Relaxed structures: HfGe5N8

In HfGe5N8, one N atom in 16 (next to 4 Ge) was replaced by O or P. All runs used one cell of 28 atoms, in which the atoms and the lattice relaxed.

HfGe5N8 (R-3m), relaxed in r2SCAN+D3(BJ):
{"group": "R-3m", "cell": {"a": 5.918, "c": 14.502}, "sites": [["Ge", "6c", 0, 0, 0.3797], ["Ge", "9d", 0, 0.5, 0.5], ["Hf", "3a", 0, 0, 0], ["N", "6c", 0, 0, 0.2411], ["N", "18h", 0.0088, 0.5044, 0.7567]]}

O substituting for N (next to 4 Ge) in HfGe5N8 (R-3m), 1 in 16, relaxed in r2SCAN:
28
Lattice="-5.9315 0 0 2.9657 -5.1368 0 0 3.4245 9.9464" pbc="T T T"
Ge -2.966 -1.712 0.716
N -2.966 -3.486 1.365
N -4.502 -0.825 1.365
N -1.43 -0.825 1.365
O 0 -3.425 1.634
Ge 0 -1.691 2.567
Ge -4.467 0.845 2.567
Ge -1.464 0.845 2.567
N -1.443 -2.591 3.646
N 1.443 -2.591 3.646
N -2.966 0.046 3.646
N 0 0 3.62
Ge -2.966 -1.712 4.309
Hf -2.966 1.712 5.001
Ge 0 0 5.663
N 0 -1.753 6.292
N -2.966 -1.712 6.309
N -4.413 0.876 6.292
N -1.518 0.876 6.292
Ge -1.49 -2.564 7.428
Ge 1.49 -2.564 7.428
Ge -2.966 -0.008 7.428
N -1.557 -0.899 8.537
N 1.557 -0.899 8.537
N -2.966 1.712 8.504
N 0 1.798 8.537
Ge 0 0 9.023
Hf -2.966 -1.712 9.941

O substituting for N (next to 4 Ge) in HfGe5N8 (R-3m), 1 in 16, relaxed in PBEsol:
28
Lattice="-5.9504 0 0 2.9752 -5.1532 0 0 3.4355 9.8524" pbc="T T T"
Hf 0 0 0.011
Ge -2.975 -1.718 0.691
N -2.975 -3.492 1.345
N -4.512 -0.83 1.345
N -1.438 -0.83 1.345
O 0 -3.435 1.475
Ge 0 -1.692 2.527
Ge -4.485 0.846 2.527
Ge -1.466 0.846 2.527
N -1.436 -2.606 3.597
N 1.436 -2.606 3.597
N 0 0 3.588
N -2.975 0.059 3.597
Ge -2.975 -1.718 4.249
Hf -2.975 1.718 4.964
Ge 0 0 5.605
N 0 -1.759 6.239
N -4.428 0.879 6.239
N -1.523 0.879 6.239
N -2.975 -1.718 6.273
Ge -1.492 -2.574 7.373
Ge 1.492 -2.574 7.373
Ge -2.975 -0.005 7.373
N -1.551 -0.896 8.496
N 1.551 -0.896 8.496
N -2.975 1.718 8.451
N 0 1.791 8.496
Ge 0 0 8.972

O substituting for N (next to 4 Ge) in HfGe5N8 (R-3m), 1 in 16, relaxed in r2SCAN+D3(BJ):
28
Lattice="-5.9154 0 0 2.9577 -5.1229 0 0 3.4153 9.8993" pbc="T T T"
Ge -2.958 -1.708 0.705
N -2.958 -3.475 1.358
N -4.488 -0.824 1.358
N -1.427 -0.824 1.358
O 0 -3.415 1.613
Ge 0 -1.685 2.552
Ge -4.456 0.843 2.552
Ge -1.46 0.843 2.552
N -1.44 -2.584 3.626
N 1.44 -2.584 3.626
N -2.958 0.045 3.626
N 0 0 3.607
Ge -2.958 -1.708 4.29
Hf -2.958 1.708 4.975
Ge 0 0 5.635
N -2.958 -1.708 6.275
N 0 -1.748 6.264
N -4.402 0.874 6.264
N -1.514 0.874 6.264
Ge -1.486 -2.557 7.394
Ge 1.486 -2.557 7.394
Ge -2.958 -0.008 7.394
N -1.551 -0.896 8.498
N 1.551 -0.896 8.498
N -2.958 1.708 8.475
N 0 1.791 8.498
Ge 0 0 8.993
Hf -2.958 -1.708 9.892

P substituting for N (next to 4 Ge) in HfGe5N8 (R-3m), 1 in 16, relaxed in r2SCAN:
28
Lattice="-5.9979 0 0 2.9989 -5.1943 0 0 3.4629 9.9668" pbc="T T T"
Hf 0 0 0.046
Ge -2.999 -1.731 0.76
P 0 -3.463 1.256
N -2.999 -3.524 1.351
N -4.552 -0.835 1.351
N -1.446 -0.835 1.351
Ge 0 -1.676 2.601
Ge -4.546 0.838 2.601
Ge -1.452 0.838 2.601
N 0 0 3.633
N -1.475 -2.611 3.726
N 1.475 -2.611 3.726
N -2.999 0.028 3.726
Ge -2.999 -1.731 4.372
Hf -2.999 1.731 4.995
Ge 0 0 5.722
N 0 -1.776 6.321
N -2.999 -1.731 6.346
N -4.46 0.888 6.321
N -1.538 0.888 6.321
Ge -1.51 -2.591 7.451
Ge 1.51 -2.591 7.451
Ge -2.999 -0.012 7.451
N -1.582 -0.914 8.541
N 1.582 -0.914 8.541
N -2.999 1.731 8.536
N 0 1.827 8.541
Ge 0 0 8.916

P substituting for N (next to 4 Ge) in HfGe5N8 (R-3m), 1 in 16, relaxed in PBEsol:
28
Lattice="-6.0027 0 0 3.0014 -5.1985 0 0 3.4657 9.966" pbc="T T T"
Hf 0 0 0.057
Ge -3.001 -1.733 0.742
P 0 -3.466 1.249
N -3.001 -3.525 1.339
N -4.553 -0.837 1.339
N -1.449 -0.837 1.339
Ge 0 -1.68 2.605
Ge -4.548 0.84 2.605
Ge -1.455 0.84 2.605
N 0 0 3.635
N -1.474 -2.615 3.731
N 1.474 -2.615 3.731
N -3.001 0.031 3.731
Ge -3.001 -1.733 4.375
Hf -3.001 1.733 4.999
Ge 0 0 5.723
N 0 -1.779 6.32
N -3.001 -1.733 6.346
N -4.462 0.889 6.32
N -1.54 0.889 6.32
Ge -1.512 -2.593 7.452
Ge 1.512 -2.593 7.452
Ge -3.001 -0.013 7.452
N -1.588 -0.917 8.545
N 1.588 -0.917 8.545
N -3.001 1.733 8.54
N 0 1.833 8.545
Ge 0 0 8.898

P substituting for N (next to 4 Ge) in HfGe5N8 (R-3m), 1 in 16, relaxed in r2SCAN+D3(BJ):
28
Lattice="-5.9808 0 0 2.9904 -5.1795 0 0 3.453 9.9249" pbc="T T T"
Hf 0 0 0.046
Ge -2.99 -1.727 0.747
P 0 -3.453 1.245
N -2.99 -3.513 1.348
N -4.538 -0.833 1.348
N -1.443 -0.833 1.348
Ge 0 -1.672 2.589
Ge -4.533 0.836 2.589
Ge -1.448 0.836 2.589
N 0 0 3.624
N -1.471 -2.604 3.708
N 1.471 -2.604 3.708
N -2.99 0.028 3.708
Ge -2.99 -1.727 4.353
Hf -2.99 1.727 4.974
Ge 0 0 5.692
N 0 -1.77 6.297
N -2.99 -1.727 6.316
N -4.448 0.885 6.297
N -1.533 0.885 6.297
Ge -1.506 -2.584 7.42
Ge 1.506 -2.584 7.42
Ge -2.99 -0.012 7.42
N -1.578 -0.911 8.505
N 1.578 -0.911 8.505
N -2.99 1.727 8.512
N 0 1.822 8.505
Ge 0 0 8.877
